Monoclinic InGa3S2Se4 from first principles

This crystal was derived from In2SSe2 (I41md) by replacing 75% of the In by Ga in an ordered pattern.

We optimised the atoms and lattice with plane-wave r2SCAN, keeping the symmetry. We then ran the hybrid HSE06 and the hybrid HISS on the result. For comparison we relaxed it with PBEsol.

Computing times, on virtual CPUs of a shared AMD EPYC server
Method | k-points | One run
r2SCAN | 5×5×5 | 3.4 min on 1 CPU
PBEsol | 5×5×5 | 2.1 min on 1 CPU
HSE06 | 3×3×3 | 48 s on 2 CPUs
HISS | 3×3×3 | 51 s on 2 CPUs
One run is the wall time to compute the 10-atom cell from scratch, at fixed geometry with those k-points, plus any analysis of its bands, orbitals and charges, which differs between methods.

The formation energy's elemental references include the S8 molecule. HISS is a doubly range-separated hybrid on PBE, with exact exchange only at middle range.

The crystal is monoclinic (Cm). Its primitive cell in extended XYZ format, in Å:
10
Lattice="-3.5197 3.4749 5.6543 3.5197 -3.7522 5.8229 3.5197 3.7522 -5.8229" pbc="T T T"
S 0 -0.178 7.39
S 3.52 -0.344 4.351
Se 0 1.812 2.339
Se -1.687 3.549 5.22
Se 0 5.411 2.44
Se 1.687 3.549 5.22
Ga 3.52 -2.077 5.742
Ga -1.655 3.603 2.804
Ga 1.655 3.603 2.804
In 3.52 1.681 5.656

In has 1 S at 2.41 and 3 Se at 2.61 to 2.65 Å; Ga has 1 S at 2.22 to 2.24 and 3 Se at 2.42 to 2.48 Å.

Band gap (eV): r2SCAN gives 1.97, HSE06 gives 2.45, PBEsol gives 1.45, HISS gives 2.85
Formation energy (eV/atom): r2SCAN gives −0.702, PBEsol gives −0.547
Volume per atom (Å³): r2SCAN gives 29.18, PBEsol gives 28.59
Mean static permittivity: r2SCAN gives 7.8, PBEsol gives 8.6
Harmonic-mean electron mass (m_e): r2SCAN gives 0.257
Harmonic-mean hole mass (m_e): r2SCAN gives 0.42
Mean electronic permittivity: r2SCAN gives 5.07, PBEsol gives 5.75

In r2SCAN the gap is direct; the valence edge is mainly Se p.

At 0 K, r2SCAN finds no imaginary vibration at the zone centre.